Relaxed structures: Zn3SO6

In Zn3SO6, one Zn atom in 12 (site 3 of 3) was replaced by Al or Cu. All runs used one cell of 40 atoms, in which the atoms and the lattice relaxed.

Zn3SO6 (R3), relaxed in PBEsol (VASP):
{"group": "R3", "cell": {"a": 5.029, "c": 13.752}, "sites": [["O", "9b", 0.0054, 0.7248, 0.7619], ["O", "9b", 0.0114, 0.2756, 0.617], ["S", "3a", 0, 0, 0.7008], ["Zn", "3a", 0, 0, 0.0191], ["Zn", "3a", 0, 0, 0.2796], ["Zn", "3a", 0, 0, 0.4955]]}

Al substituting for Zn (site 3 of 3) in Zn3SO6 (R3), 1 in 12, spin-polarized, relaxed in PBEsol (VASP):
{"group": "R3", "cell": {"a": 9.996, "c": 13.703}, "sites": [["Al", "3a", 0, 0, 0.4796], ["O", "9b", 0.0029, 0.3576, 0.3665], ["O", "9b", 0.0085, 0.6561, 0.2449], ["O", "9b", 0.0173, 0.1511, 0.2137], ["O", "9b", 0.031, 0.1784, 0.5705], ["O", "9b", 0.0369, 0.8335, 0.7207], ["O", "9b", 0.1607, 0.14, 0.4042], ["O", "9b", 0.1761, 0.4611, 0.5555], ["O", "9b", 0.1864, 0.7118, 0.7099], ["S", "3a", 0, 0, 0.2585], ["S", "9b", 0.0044, 0.5033, 0.2975], ["Zn", "3a", 0, 0, 0.684], ["Zn", "3a", 0, 0, 0.9643], ["Zn", "9b", 0.016, 0.5189, 0.0105], ["Zn", "9b", 0.0224, 0.5158, 0.5096], ["Zn", "9b", 0.0292, 0.513, 0.7591]]}

Cu substituting for Zn (site 3 of 3) in Zn3SO6 (R3), 1 in 12, spin-polarized, relaxed in PBEsol (VASP):
{"group": "R3", "cell": {"a": 10.053, "c": 13.755}, "sites": [["Cu", "3a", 0, 0, 0.501], ["O", "9b", 0.0021, 0.6407, 0.2382], ["O", "9b", 0.0023, 0.1401, 0.2381], ["O", "9b", 0.006, 0.3679, 0.3843], ["O", "9b", 0.0063, 0.8685, 0.3831], ["O", "9b", 0.0261, 0.1953, 0.5721], ["O", "9b", 0.0287, 0.8273, 0.7158], ["O", "9b", 0.1699, 0.4734, 0.5726], ["O", "9b", 0.1718, 0.7008, 0.7171], ["S", "3a", 0, 0, 0.2985], ["S", "9b", 0.1659, 0.8321, 0.6333], ["Zn", "3a", 0, 0, 0.7049], ["Zn", "3a", 0, 0, 0.9812], ["Zn", "9b", 0.0003, 0.4994, 0.9802], ["Zn", "9b", 0.0037, 0.5015, 0.5048], ["Zn", "9b", 0.1666, 0.3338, 0.0567]]}
